Relaxed structures: MgTiF6

In MgTiF6, every Ti atom was replaced by V, Mo or Sn. Each began in the structure of MgTiF6, and the atoms and the lattice relaxed within its symmetry.

MgTiF6 (Fm-3m), relaxed in r2SCAN (VASP):
{"group": "Fm-3m", "cell": {"a": 7.677}, "sites": [["F", "24e", 0, 0, 0.2562], ["Mg", "4a", 0, 0, 0], ["Ti", "4b", 0, 0, 0.5]]}

MgTiF6 (Fm-3m), relaxed in PBEsol (VASP):
{"group": "Fm-3m", "cell": {"a": 7.695}, "sites": [["F", "24e", 0, 0, 0.2571], ["Mg", "4a", 0, 0, 0], ["Ti", "4b", 0, 0, 0.5]]}

MgVF6 (Fm-3m), spin-polarized, relaxed in PBEsol (VASP):
{"group": "Fm-3m", "cell": {"a": 7.632}, "sites": [["F", "24e", 0, 0, 0.2587], ["Mg", "4a", 0, 0, 0], ["V", "4b", 0, 0, 0.5]]}

MgMoF6 (Fm-3m), spin-polarized, relaxed in PBEsol (VASP):
{"group": "Fm-3m", "cell": {"a": 7.85}, "sites": [["F", "24e", 0, 0, 0.2514], ["Mg", "4a", 0, 0, 0], ["Mo", "4b", 0, 0, 0.5]]}

MgSnF6 (Fm-3m), relaxed in r2SCAN (VASP):
{"group": "Fm-3m", "cell": {"a": 7.869}, "sites": [["F", "24e", 0, 0, 0.2497], ["Mg", "4a", 0, 0, 0], ["Sn", "4b", 0, 0, 0.5]]}

MgSnF6 (Fm-3m), relaxed in PBEsol (VASP):
{"group": "Fm-3m", "cell": {"a": 7.903}, "sites": [["F", "24e", 0, 0, 0.25], ["Mg", "4a", 0, 0, 0], ["Sn", "4b", 0, 0, 0.5]]}

MgSnF6 (Fm-3m), held on the lattice of MgTiF6, relaxed in r2SCAN (VASP) (doubtful):
{"group": "Fm-3m", "cell": {"a": 7.677}, "sites": [["F", "24e", 0, 0, 0.2472], ["Mg", "4a", 0, 0, 0], ["Sn", "4b", 0, 0, 0.5]]}

MgSnF6 (Fm-3m), held on the lattice of MgTiF6, relaxed in PBEsol (VASP):
{"group": "Fm-3m", "cell": {"a": 7.695}, "sites": [["F", "24e", 0, 0, 0.2474], ["Mg", "4a", 0, 0, 0], ["Sn", "4b", 0, 0, 0.5]]}
